Relaxed structures: TiBiFe2O6

A uniaxial stress strained TiBiFe2O6 along [0001]. Positive strain is tensile. Indices refer to the conventional cell of the ordered crystal (R3). The atoms and the rest of the lattice relaxed, so that the only stress is the imposed one.

TiBiFe2O6 (R3), -0.75% uniaxial strain along [0001], spin-polarized, not the ground state, relaxed in PBEsol (VASP):
{"group": "R3", "cell": {"a": 5.306, "c": 14.081}, "sites": [["Bi", "3a", 0, 0, 0.9992], ["Fe", "3a", 0, 0, 0.2184], ["Fe", "3a", 0, 0, 0.725], ["O", "9b", 0.0009, 0.6599, 0.7875], ["O", "9b", 0.0838, 0.3642, 0.2788], ["Ti", "3a", 0, 0, 0.5122]]}

TiBiFe2O6 (R3), -1.5% uniaxial strain along [0001], spin-polarized, not the ground state, relaxed in PBEsol (VASP):
{"group": "R3", "cell": {"a": 5.317, "c": 13.975}, "sites": [["Bi", "3a", 0, 0, 0.0013], ["Fe", "3a", 0, 0, 0.2747], ["Fe", "3a", 0, 0, 0.781], ["O", "9b", 0.0078, 0.6733, 0.546], ["O", "9b", 0.0314, 0.4176, 0.0544], ["Ti", "3a", 0, 0, 0.4881]]}

TiBiFe2O6 (R3), -2.25% uniaxial strain along [0001], spin-polarized, not the ground state, relaxed in PBEsol (VASP):
{"group": "R3", "cell": {"a": 5.328, "c": 13.868}, "sites": [["Bi", "3a", 0, 0, 0.9981], ["Fe", "3a", 0, 0, 0.2194], ["Fe", "3a", 0, 0, 0.7255], ["O", "9b", 0.0016, 0.6602, 0.7872], ["O", "9b", 0.0848, 0.3651, 0.2792], ["Ti", "3a", 0, 0, 0.5116]]}

TiBiFe2O6 (R3), -2.25% uniaxial strain along [0001], other dimensions held, spin-polarized, not the ground state, relaxed in PBEsol (VASP):
{"group": "R3", "cell": {"a": 5.295, "c": 13.868}, "sites": [["Bi", "3a", 0, 0, 0.0026], ["Fe", "3a", 0, 0, 0.2747], ["Fe", "3a", 0, 0, 0.7816], ["O", "9b", 0.0091, 0.6728, 0.546], ["O", "9b", 0.0311, 0.4195, 0.0537], ["Ti", "3a", 0, 0, 0.4882]]}
